LaZn2SbAs (P4/nmm)

LaZn2SbAs was derived from LaPd2SbP (P4/nmm) by replacing P by As, then replacing Pd by Zn.

How was it computed?
r2SCAN: meta-GGA DFT (our DFT code), gave the structure
PBEsol: plane-wave DFT (our DFT code), relaxed for itself
PET-OMat-S: machine-learned potential, relaxed for itself

Computing times, on virtual CPUs of a shared AMD EPYC server
Method | k-points | One run
r2SCAN (our DFT code) | 7×7×3 | 56 s on 1 CPU
r2SCAN (VASP) | 7×7×3 | not given
PBEsol (our DFT code) | 7×7×3 | 36 s on 1 CPU
TASK (VASP) | 7×7×3 | not given
r2SCAN+SOC (our DFT code) | 7×7×3 | 91 s on 2 CPUs
HSE06 (our DFT code) | 7×7×3 | 1.8 min on 6 CPUs
HSE12s (our DFT code) | 7×7×3 | 1.8 min on 6 CPUs
PET-OMat-S | n/a | under 1 s on 1 CPU
One run is the wall time to compute the 10-atom cell from scratch, at fixed geometry with those k-points, plus any analysis of its bands, orbitals and charges, which differs between methods.

A machine-learned potential finds that this structure, once disturbed, distorts and gains at least 52 meV per atom. The density of states is a broadened average over interpolated bands, and can be 20% or more from the value at the Fermi level itself.

Where are the atoms?
Tetragonal, P4/nmm (No. 129, origin choice 1), with a = 4.921 Å, c = 9.393 Å
As 2b (0, 0, 1/2)
Zn 2a (0, 0, 0), 2c (0, 1/2, 0.408)
Sb 2c (0, 1/2, 0.127)
La 2c (1/2, 0, 0.269)

What does the calculation predict?
Property | Method and value
Formation energy (eV/atom) | r2SCAN gives −0.561, PBEsol gives −0.472, PET-OMat-S gives −0.452
Volume per atom (Å³) | r2SCAN gives 22.75, PBEsol gives 21.93, PET-OMat-S gives 23.44
Bulk modulus (GPa) | PBEsol gives 70
Density of states at E_F (states/eV per atom) | r2SCAN gives 0.34, PBEsol gives 0.37
Highest phonon at Γ (cm⁻¹) | PBEsol gives 204, PET-OMat-S gives 188

It has no band gap in r2SCAN. It has none in HSE06 or HSE12s either.

What is known of its stability?
At 0 K, PET-OMat-S finds a vibration that is very soft or unstable.